Relaxed structures: HfTe2

Hydrostatic pressure was applied to HfTe2. The atoms and the lattice relaxed at each pressure.

HfTe2 (P-3m1), relaxed in PBE+D3(BJ) (GPAW):
{"group": "P-3m1", "cell": {"a": 3.879, "c": 6.537}, "sites": [["Hf", "1a", 0, 0, 0], ["Te", "2d", "1/3", "2/3", 0.2743]]}

HfTe2 (P-3m1), relaxed in r2SCAN+rVV10 (VASP):
{"group": "P-3m1", "cell": {"a": 3.975, "c": 6.781}, "sites": [["Hf", "1a", 0, 0, 0], ["Te", "2d", "1/3", "2/3", 0.2572]]}

HfTe2 (P-3m1), at 2 GPa, relaxed in PBE+D3(BJ) (GPAW):
{"group": "P-3m1", "cell": {"a": 3.819, "c": 6.412}, "sites": [["Hf", "1a", 0, 0, 0], ["Te", "2d", "1/3", "2/3", 0.2815]]}

HfTe2 (P-3m1), at 2 GPa, relaxed in LDA (Quantum ESPRESSO):
{"group": "P-3m1", "cell": {"a": 3.79, "c": 6.362}, "sites": [["Hf", "1a", 0, 0, 0], ["Te", "2d", "1/3", "2/3", 0.2803]]}

HfTe2 (P-3m1), at 2 GPa, relaxed in r2SCAN+rVV10 (VASP):
{"group": "P-3m1", "cell": {"a": 3.922, "c": 6.525}, "sites": [["Hf", "1a", 0, 0, 0], ["Te", "2d", "1/3", "2/3", 0.2683]]}

HfTe2 (P-3m1), at 4 GPa, relaxed in PBE+D3(BJ) (GPAW):
{"group": "P-3m1", "cell": {"a": 3.768, "c": 6.339}, "sites": [["Hf", "1a", 0, 0, 0], ["Te", "2d", "1/3", "2/3", 0.2863]]}

HfTe2 (P-3m1), at 4 GPa, relaxed in LDA (Quantum ESPRESSO):
{"group": "P-3m1", "cell": {"a": 3.745, "c": 6.291}, "sites": [["Hf", "1a", 0, 0, 0], ["Te", "2d", "1/3", "2/3", 0.2848]]}

HfTe2 (P-3m1), at 4 GPa, relaxed in r2SCAN+rVV10 (VASP):
{"group": "P-3m1", "cell": {"a": 3.87, "c": 6.406}, "sites": [["Hf", "1a", 0, 0, 0], ["Te", "2d", "1/3", "2/3", 0.2748]]}

HfTe2 (P-3m1), at 6 GPa, relaxed in PBE+D3(BJ) (GPAW):
{"group": "P-3m1", "cell": {"a": 3.722, "c": 6.288}, "sites": [["Hf", "1a", 0, 0, 0], ["Te", "2d", "1/3", "2/3", 0.29]]}

HfTe2 (P-3m1), at 6 GPa, relaxed in LDA (Quantum ESPRESSO):
{"group": "P-3m1", "cell": {"a": 3.705, "c": 6.242}, "sites": [["Hf", "1a", 0, 0, 0], ["Te", "2d", "1/3", "2/3", 0.2883]]}

HfTe2 (P-3m1), at 6 GPa, relaxed in r2SCAN+rVV10 (VASP):
{"group": "P-3m1", "cell": {"a": 3.822, "c": 6.331}, "sites": [["Hf", "1a", 0, 0, 0], ["Te", "2d", "1/3", "2/3", 0.2797]]}

HfTe2 (P-3m1), at 8 GPa, relaxed in PBE+D3(BJ) (GPAW):
{"group": "P-3m1", "cell": {"a": 3.681, "c": 6.249}, "sites": [["Hf", "1a", 0, 0, 0], ["Te", "2d", "1/3", "2/3", 0.2931]]}

HfTe2 (P-3m1), at 8 GPa, relaxed in LDA (Quantum ESPRESSO):
{"group": "P-3m1", "cell": {"a": 3.668, "c": 6.204}, "sites": [["Hf", "1a", 0, 0, 0], ["Te", "2d", "1/3", "2/3", 0.2912]]}

HfTe2 (P-3m1), at 8 GPa, relaxed in r2SCAN+rVV10 (VASP):
{"group": "P-3m1", "cell": {"a": 3.779, "c": 6.273}, "sites": [["Hf", "1a", 0, 0, 0], ["Te", "2d", "1/3", "2/3", 0.2836]]}
